Relaxed structures: WGe2

In WGe2, a fraction x of the Ge atoms was replaced by Al. Every composition used one cell of 6 atoms with 4 of these sites, and the atoms and the lattice relaxed.

WGe2 (Fmmm), relaxed in r2SCAN:
{"group": "Fmmm", "cell": {"a": 4.699, "b": 4.7, "c": 8.182}, "sites": [["Ge", "8i", 0, 0, 0.3377], ["W", "4a", 0, 0, 0]]}

WGe2 (Fmmm), relaxed in PBEsol:
{"group": "Fmmm", "cell": {"a": 4.673, "b": 4.674, "c": 8.193}, "sites": [["Ge", "8i", 0, 0, 0.3371], ["W", "4a", 0, 0, 0]]}

WGe2 (started in Fmmm), relaxed in r2SCAN+SOC:
{"group": "I4/mmm", "cell": {"a": 3.323, "c": 8.183}, "sites": [["Ge", "4e", 0, 0, 0.3377], ["W", "2a", 0, 0, 0]]}

W2AlGe3 (Amm2), relaxed in PBEsol:
{"group": "Amm2", "cell": {"a": 4.648, "b": 4.648, "c": 8.259}, "sites": [["Al", "2b", 0.5, 0, 0.1683], ["Ge", "2a", 0, 0, 0.3327], ["Ge", "2a", 0, 0, 0.6623], ["Ge", "2b", 0.5, 0, 0.8416], ["W", "2a", 0, 0, 0.9974], ["W", "2b", 0.5, 0, 0.4977]]}

W2AlGe3 (Amm2), relaxed in r2SCAN+SOC:
{"group": "Amm2", "cell": {"a": 4.671, "b": 4.671, "c": 8.253}, "sites": [["Al", "2b", 0.5, 0, 0.832], ["Ge", "2a", 0, 0, 0.3379], ["Ge", "2a", 0, 0, 0.6675], ["Ge", "2b", 0.5, 0, 0.1579], ["W", "2a", 0, 0, 0.0026], ["W", "2b", 0.5, 0, 0.5021]]}

WAlGe (I4mm), relaxed in PBEsol:
{"group": "I4mm", "cell": {"a": 3.256, "c": 8.425}, "sites": [["Al", "2a", 0, 0, 0.6675], ["Ge", "2a", 0, 0, 0.3379], ["W", "2a", 0, 0, 0.9946]]}

WAlGe (started in I4mm), relaxed in r2SCAN+SOC:
{"group": "Fmm2", "cell": {"a": 4.623, "b": 4.624, "c": 8.414}, "sites": [["Al", "4a", 0, 0, 0.6675], ["Ge", "4a", 0, 0, 0.3375], ["W", "4a", 0, 0, 0.995]]}

W2Al3Ge (Amm2), unstable to distortion according to a learned potential, relaxed in PBEsol:
{"group": "Amm2", "cell": {"a": 4.592, "b": 4.6, "c": 8.54}, "sites": [["Al", "2a", 0, 0, 0.6674], ["Al", "2b", 0.5, 0, 0.1615], ["Al", "2b", 0.5, 0, 0.8349], ["Ge", "2a", 0, 0, 0.3415], ["W", "2a", 0, 0, 0.9963], ["W", "2b", 0.5, 0, 0.4984]]}

W2Al3Ge (Amm2), unstable to distortion according to a learned potential, relaxed in r2SCAN+SOC:
{"group": "Amm2", "cell": {"a": 4.604, "b": 4.61, "c": 8.546}, "sites": [["Al", "2a", 0, 0, 0.6677], ["Al", "2b", 0.5, 0, 0.1618], ["Al", "2b", 0.5, 0, 0.8347], ["Ge", "2a", 0, 0, 0.3407], ["W", "2a", 0, 0, 0.9964], ["W", "2b", 0.5, 0, 0.4987]]}

WAl2 (Fmmm), relaxed in r2SCAN:
{"group": "Fmmm", "cell": {"a": 4.543, "b": 4.558, "c": 8.785}, "sites": [["Al", "8i", 0, 0, 0.3382], ["W", "4a", 0, 0, 0]]}

WAl2 (Fmmm), relaxed in PBEsol:
{"group": "Fmmm", "cell": {"a": 4.542, "b": 4.557, "c": 8.757}, "sites": [["Al", "8i", 0, 0, 0.3385], ["W", "4a", 0, 0, 0]]}

WAl2 (Fmmm), relaxed in r2SCAN+SOC:
{"group": "Fmmm", "cell": {"a": 4.55, "b": 4.559, "c": 8.772}, "sites": [["Al", "8i", 0, 0, 0.3382], ["W", "4a", 0, 0, 0]]}
